Relaxed structures: Li3CrMo2O6

In Li3CrMo2O6, every Li atom was replaced by Na or K. Each began in the structure of Li3CrMo2O6, and the atoms and the lattice relaxed within its symmetry.

Li3CrMo2O6 (C2/m), spin-polarized, not the ground state, relaxed in PBEsol:
{"group": "C2/m", "cell": {"a": 4.813, "b": 8.554, "c": 5.342, "beta": 107.03}, "sites": [["Cr", "2d", 0, 0.5, 0.5], ["Li", "2a", 0, 0, 0], ["Li", "4g", 0, 0.3384, 0], ["Mo", "4h", 0, 0.1864, 0.5], ["O", "4i", 0.2395, 0, 0.7203], ["O", "8j", 0.2496, 0.1558, 0.2404]]}

Na3CrMo2O6 (C2/m), spin-polarized, not the ground state, relaxed in r2SCAN:
{"group": "C2/m", "cell": {"a": 5.058, "b": 8.756, "c": 5.854, "beta": 106.78}, "sites": [["Cr", "2d", 0, 0.5, 0.5], ["Mo", "4h", 0, 0.1665, 0.5], ["Na", "2a", 0, 0, 0], ["Na", "4g", 0, 0.3319, 0], ["O", "4i", 0.2409, 0.5, 0.282], ["O", "8j", 0.2301, 0.343, 0.7189]]}

Na3CrMo2O6 (C2/m), spin-polarized, not the ground state, relaxed in HSE06:
{"group": "C2/m", "cell": {"a": 5.037, "b": 8.719, "c": 5.864, "beta": 106.71}, "sites": [["Cr", "2d", 0, 0.5, 0.5], ["Mo", "4h", 0, 0.1665, 0.5], ["Na", "2a", 0, 0, 0], ["Na", "4g", 0, 0.332, 0], ["O", "4i", 0.2413, 0.5, 0.2845], ["O", "8j", 0.2294, 0.3432, 0.7167]]}
